Relaxed structures: BaZrN2

Biaxial strain was applied to BaZrN2 in the (10-10) plane. Positive strain is tensile. Indices refer to the conventional cell of the ordered crystal (R-3m). The atoms and the rest of the lattice relaxed, so that the only stress is the imposed one.

BaZrN2 (R-3m), unstable to distortion according to a learned potential, relaxed in PBEsol (GPAW):
{"group": "R-3m", "cell": {"a": 3.39, "c": 18.774}, "sites": [["Ba", "3a", 0, 0, 0], ["N", "6c", 0, 0, 0.2281], ["Zr", "3b", 0, 0, 0.5]]}

BaZrN2 (R-3m), -1.6% biaxial strain in the (10-10) plane, relaxed in r2SCAN (VASP):
{"group": "C2/m", "cell": {"a": 5.971, "b": 3.361, "c": 6.507, "beta": 107.6}, "sites": [["Ba", "2a", 0, 0, 0], ["N", "4i", 0.2274, 0, 0.6861], ["Zr", "2d", 0, 0.5, 0.5]]}

BaZrN2 (R-3m), -1.6% biaxial strain in the (10-10) plane, relaxed in PBEsol (GPAW):
{"group": "C2/m", "cell": {"a": 5.926, "b": 3.336, "c": 6.458, "beta": 107.55}, "sites": [["Ba", "2a", 0, 0, 0], ["N", "4i", 0.2273, 0, 0.6849], ["Zr", "2d", 0, 0.5, 0.5]]}

BaZrN2 (R-3m), -0.8% biaxial strain in the (10-10) plane, relaxed in r2SCAN (VASP):
{"group": "C2/m", "cell": {"a": 5.943, "b": 3.389, "c": 6.556, "beta": 107.49}, "sites": [["Ba", "2a", 0, 0, 0], ["N", "4i", 0.2279, 0, 0.6857], ["Zr", "2d", 0, 0.5, 0.5]]}

BaZrN2 (R-3m), -0.8% biaxial strain in the (10-10) plane, relaxed in PBEsol (GPAW):
{"group": "C2/m", "cell": {"a": 5.898, "b": 3.363, "c": 6.508, "beta": 107.46}, "sites": [["Ba", "2a", 0, 0, 0], ["N", "4i", 0.2277, 0, 0.6846], ["Zr", "2d", 0, 0.5, 0.5]]}

BaZrN2 (R-3m), +0.8% biaxial strain in the (10-10) plane, relaxed in r2SCAN (VASP):
{"group": "C2/m", "cell": {"a": 5.892, "b": 3.443, "c": 6.654, "beta": 107.26}, "sites": [["Ba", "2a", 0, 0, 0], ["N", "4i", 0.229, 0, 0.685], ["Zr", "2d", 0, 0.5, 0.5]]}

BaZrN2 (R-3m), +0.8% biaxial strain in the (10-10) plane, relaxed in PBEsol (GPAW):
{"group": "C2/m", "cell": {"a": 5.845, "b": 3.417, "c": 6.606, "beta": 107.27}, "sites": [["Ba", "2a", 0, 0, 0], ["N", "4i", 0.2285, 0, 0.6838], ["Zr", "2d", 0, 0.5, 0.5]]}

BaZrN2 (R-3m), +1.6% biaxial strain in the (10-10) plane, relaxed in r2SCAN (VASP):
{"group": "C2/m", "cell": {"a": 5.868, "b": 3.471, "c": 6.702, "beta": 107.14}, "sites": [["Ba", "2a", 0, 0, 0], ["N", "4i", 0.2295, 0, 0.6846], ["Zr", "2d", 0, 0.5, 0.5]]}

BaZrN2 (R-3m), +1.6% biaxial strain in the (10-10) plane, relaxed in PBEsol (GPAW):
{"group": "C2/m", "cell": {"a": 5.82, "b": 3.444, "c": 6.655, "beta": 107.18}, "sites": [["Ba", "2a", 0, 0, 0], ["N", "4i", 0.2289, 0, 0.6834], ["Zr", "2d", 0, 0.5, 0.5]]}

BaZrN2 (R-3m), +1.6% biaxial strain in the (10-10) plane, other dimensions held, relaxed in r2SCAN (VASP):
{"group": "C2/m", "cell": {"a": 5.917, "b": 3.471, "c": 6.701, "beta": 107.12}, "sites": [["Ba", "2a", 0, 0, 0], ["N", "4i", 0.2288, 0, 0.6843], ["Zr", "2d", 0, 0.5, 0.5]]}

BaZrN2 (R-3m), +1.6% biaxial strain in the (10-10) plane, other dimensions held, relaxed in PBEsol (GPAW):
{"group": "C2/m", "cell": {"a": 5.871, "b": 3.444, "c": 6.652, "beta": 107.11}, "sites": [["Ba", "2a", 0, 0, 0], ["N", "4i", 0.2281, 0, 0.6831], ["Zr", "2d", 0, 0.5, 0.5]]}
